Relaxed structures: WCo5

Films of WCo5 with (10-10) faces were cut to different thicknesses. Each has the bulk's composition, and bare surfaces. Indices refer to the conventional cell of the ordered crystal (P-62m). On the hexagonal axes of the simpler crystal in which Co and W aren't told apart, (10-10) is of the type {11-20}. The in-plane lattice was held at the bulk's, and all atoms relaxed.

The (10-10) surface of WCo5 (P-62m), 3.8 Å film, spin-polarized, relaxed in PBEsol:
6
Lattice="4.3541 0 0 0 3.9873 0 0 0 15.6488" pbc="T T F"
Co 4.327 0 6.619
Co 2.978 1.994 6.619
W 2.142 0 7.824
Co 0.665 1.994 7.824
Co 4.327 0 9.03
Co 2.978 1.994 9.03

The (10-10) surface of WCo5 (P-62m), 3.8 Å film, spin-polarized, relaxed in r2SCAN (doubtful):
6
Lattice="4.3777 0 0 0 4.0925 0 0 0 15.6488" pbc="T T F"
Co 0.045 0 6.558
Co 2.918 2.046 6.59
W 2.229 0 7.824
Co 0.6 2.046 7.824
Co 0.045 0 9.091
Co 2.918 2.046 9.059

The (10-10) surface of WCo5 (P-62m), 7.5 Å film, spin-polarized, relaxed in PBEsol:
12
Lattice="4.3541 0 0 0 3.9873 0 0 0 19.419" pbc="T T F"
Co 4.346 0 6.599
Co 2.95 1.994 6.629
Co 0.664 1.994 7.772
W 2.172 0 7.852
Co 4.34 0 9.074
Co 2.945 1.994 9.184
Co 0.768 1.994 10.235
Co 2.163 0 10.345
W 4.349 0 11.567
Co 2.841 1.994 11.647
Co 2.169 0 12.82
Co 0.773 1.994 12.79

The (10-10) surface of WCo5 (P-62m), 7.5 Å film, spin-polarized, relaxed in r2SCAN (doubtful):
12
Lattice="4.3777 0 0 0 4.0925 0 0 0 19.419" pbc="T T F"
Co 4.376 0 6.561
Co 2.926 2.046 6.603
Co 0.624 2.046 7.758
W 2.21 0 7.869
Co 0.021 0 9.072
Co 2.975 2.046 9.169
Co 2.21 0 10.347
Co 0.786 2.046 10.25
W 0.022 0 11.55
Co 2.813 2.046 11.661
Co 0.737 2.046 12.817
Co 2.187 0 12.859

The (10-10) surface of WCo5 (P-62m), 11.3 Å film, spin-polarized, relaxed in PBEsol:
18
Lattice="4.3541 0 0 0 3.9873 0 0 0 23.1893" pbc="T T F"
Co 0.002 0 6.599
Co 2.945 1.994 6.623
Co 0.658 1.994 7.783
W 2.174 0 7.85
Co 4.345 0 9.073
Co 2.942 1.994 9.172
Co 2.174 0 10.33
Co 0.766 1.994 10.268
W 0 0 11.595
Co 2.821 1.994 11.595
Co 2.174 0 12.859
Co 0.766 1.994 12.921
Co 2.942 1.994 14.018
Co 4.345 0 14.116
W 2.174 0 15.339
Co 0.658 1.994 15.406
Co 0.002 0 16.59
Co 2.945 1.994 16.566

The (10-10) surface of WCo5 (P-62m), 11.3 Å film, spin-polarized, relaxed in r2SCAN (doubtful):
18
Lattice="4.3777 0 0 0 4.0925 0 0 0 23.1893" pbc="T T F"
Co 4.363 0 6.566
Co 2.931 2.046 6.605
Co 0.625 2.046 7.754
W 2.194 0 7.851
Co 0.01 0 9.058
Co 2.972 2.046 9.148
Co 2.199 0 10.327
Co 0.779 2.046 10.261
W 0.017 0 11.595
Co 2.86 2.046 11.595
Co 2.199 0 12.862
Co 0.779 2.046 12.928
Co 2.972 2.046 14.041
Co 0.01 0 14.131
W 2.194 0 15.338
Co 0.625 2.046 15.435
Co 4.363 0 16.624
Co 2.931 2.046 16.584

The (10-10) surface of WCo5 (P-62m), 15.1 Å film, spin-polarized, relaxed in PBEsol:
24
Lattice="4.3541 0 0 0 3.9873 0 0 0 26.9595" pbc="T T F"
Co 0.002 0 6.599
Co 2.946 1.994 6.625
W 2.173 0 7.85
Co 0.66 1.994 7.782
Co 4.346 0 9.069
Co 2.945 1.994 9.175
Co 2.177 0 10.333
Co 0.767 1.994 10.266
W 0 0 11.591
Co 2.821 1.994 11.602
Co 2.173 0 12.856
Co 0.761 1.994 12.914
Co 2.938 1.994 14.045
Co 4.35 0 14.104
W 2.177 0 15.368
Co 0.644 1.994 15.358
Co 0 0 16.626
Co 2.944 1.994 16.693
Co 0.768 1.994 17.784
Co 2.169 0 17.89
W 4.351 0 19.11
Co 2.837 1.994 19.178
Co 0.769 1.994 20.335
Co 2.179 0 20.361

The (10-10) surface of WCo5 (P-62m), 15.1 Å film, spin-polarized, relaxed in r2SCAN (doubtful):
24
Lattice="4.3777 0 0 0 4.0925 0 0 0 26.9595" pbc="T T F"
Co 4.364 0 6.551
Co 2.926 2.046 6.591
Co 0.625 2.046 7.74
W 2.196 0 7.838
Co 0.01 0 9.044
Co 2.971 2.046 9.141
Co 0.781 2.046 10.247
Co 2.199 0 10.321
W 0.01 0 11.569
Co 2.853 2.046 11.602
Co 2.193 0 12.854
Co 0.761 2.046 12.906
Co 0.004 0 14.106
Co 2.95 2.046 14.053
W 2.199 0 15.39
Co 0.664 2.046 15.357
Co 0.01 0 16.639
Co 2.97 2.046 16.713
Co 0.782 2.046 17.819
Co 2.199 0 17.916
W 0.007 0 19.122
Co 2.814 2.046 19.219
Co 2.176 0 20.408
Co 0.737 2.046 20.368
